Monoclinic Cd2Hg4Se5S from first principles

Cd2Hg4Se5S was built from CdHg2S3 (Cmc21) by replacing 83.3% of the S by Se in an ordered pattern.

Structure relaxed by r2SCAN in our DFT code. Also run on that structure: the hybrid HSE06 (VASP). Relaxed separately: PBEsol (our DFT code).

Computing times, on virtual CPUs of a shared AMD EPYC server
Method | k-points | One run
r2SCAN (our DFT code) | 4×4×4 | 2.3 min on 1 CPU
PBEsol (our DFT code) | 4×4×4 | 95 s on 1 CPU
r2SCAN+D4 (our DFT code) | 4×4×4 | 94 s on 1 CPU
HLE17 (VASP) | 4×4×4 | not given
HSE06 (VASP) | 2×2×2 | not given
HSEsol (VASP) | 2×2×2 | not given
One run is the wall time to compute the 12-atom cell from scratch, at fixed geometry with those k-points, plus any analysis of its bands, orbitals and charges, which differs between methods.

Spin-orbit coupling is left out of the properties listed below, though the crystal holds Hg. The formation energy's elemental references include the S8 molecule.

Monoclinic, Cm (No. 8), with a = 7.498 Å, b = 12.983 Å, c = 7.081 Å, β = 90.0°
Se 2a (0.660, 0, 0.874), 4b (0.333, 0.3344, 0.377), 4b (0.169, 0.1637, 0.876)
S 2a (0.336, 0, 0.376)
Cd 2a (0.657, 0, 0.498), 2a (0.334, 0, 0.017)
Hg 4b (0.332, 0.3333, 0.998), 4b (0.173, 0.1621, 0.497)

Cd has 1 S at 2.55 and 3 Se at 2.65 to 2.66 Å.

Band gap (eV): r2SCAN gives 0.02, HSE06 gives 0.53, PBEsol gives 0.00
Formation energy (eV/atom): r2SCAN gives −0.419, PBEsol gives −0.326
Volume per atom (Å³): r2SCAN gives 28.72, PBEsol gives 28.01
Bulk modulus (GPa): PBEsol gives 53
Shear modulus (GPa): PBEsol gives 14
Debye temperature from elasticity (K): PBEsol gives 156

The r2SCAN gap is so narrow that the bands may be crossed or inverted. The force field Stillinger-Weber disagrees on the Debye temperature from elasticity, giving 198 K.

At 0 K, r2SCAN finds no imaginary vibration at the zone centre.